Relaxed structures: NbN

One point defect at a time was put into NbN: N vacancy; Nb vacancy; N interstitial. The perfect cell has 36 atoms. Its lattice was held, and the atoms relaxed.

A neutral N vacancy in NbN (P-6m2), 36-atom cell, relaxed in LDA:
{"group": "R3m", "cell": {"a": 8.758, "c": 17.039}, "sites": [["N", "3a", 0, 0, 0.1112], ["N", "3a", 0, 0, 0.2777], ["N", "3a", 0, 0, 0.4442], ["N", "3a", 0, 0, 0.6107], ["N", "3a", 0, 0, 0.945], ["N", "18c", 0.0004, 0.3336, 0.9444], ["N", "18c", 0.0014, 0.3344, 0.4444], ["Nb", "9b", 0.1105, 0.5552, 0.0278], ["Nb", "9b", 0.1106, 0.5553, 0.1943], ["Nb", "9b", 0.1107, 0.5554, 0.6947], ["Nb", "9b", 0.1108, 0.5554, 0.5287], ["Nb", "9b", 0.1109, 0.5554, 0.8609], ["Nb", "9b", 0.1111, 0.5555, 0.3604]]}

A neutral Nb vacancy in NbN (P-6m2), 36-atom cell, relaxed in LDA:
{"group": "R3m", "cell": {"a": 8.758, "c": 17.039}, "sites": [["N", "9b", 0.2145, 0.429, 0.5578], ["N", "9b", 0.2149, 0.4298, 0.3866], ["N", "9b", 0.2217, 0.4433, 0.0574], ["N", "9b", 0.2217, 0.1109, 0.0546], ["N", "9b", 0.2218, 0.4435, 0.2226], ["N", "9b", 0.2221, 0.1111, 0.2212], ["Nb", "3a", 0, 0, 0.1369], ["Nb", "3a", 0, 0, 0.3057], ["Nb", "3a", 0, 0, 0.4741], ["Nb", "3a", 0, 0, 0.6474], ["Nb", "3a", 0, 0, 0.9629], ["Nb", "18c", 0.0002, 0.3348, 0.9722], ["Nb", "18c", 0.0048, 0.3354, 0.4723]]}

A neutral N interstitial in NbN (P-6m2), 36-atom cell, relaxed in LDA:
37
Lattice="5.6795 0 -5.0562 -5.6795 -4.3788 -2.5281 -5.6795 4.3788 -2.5281" pbc="T T T"
Nb -7.085 0 -8.407
Nb -4.229 0 -8.412
N -2.826 -0.66 -6.947
N -2.826 0.66 -6.947
N -2.836 -2.999 -6.718
N 0.006 -2.932 -6.741
N -8.517 0 -6.725
N -5.644 0 -6.721
N -0.012 0 -6.74
N 0.006 2.932 -6.741
N -2.836 2.999 -6.718
Nb -7.097 -1.451 -5.88
Nb 1.421 -1.439 -5.9
Nb 1.421 1.439 -5.9
Nb -7.097 1.451 -5.88
Nb -1.381 -1.552 -5.848
Nb -4.29 -1.55 -5.849
Nb -4.29 1.55 -5.849
Nb -1.381 1.552 -5.848
N -8.521 -1.491 -4.266
N -8.521 1.491 -4.266
N -5.686 -1.469 -4.195
N -2.844 -1.488 -4.206
N -0.002 -1.448 -4.189
N -0.002 1.448 -4.189
N -5.686 1.469 -4.195
N -2.844 1.488 -4.206
Nb -7.107 -2.934 -3.371
Nb -4.267 -2.925 -3.356
Nb -7.123 0 -3.358
Nb -4.267 0 -3.369
Nb -1.435 0 -3.372
Nb 1.415 0 -3.352
Nb -7.107 2.934 -3.371
Nb -4.267 2.925 -3.356
N -2.847 0 -1.696
N -0.023 0 -1.683
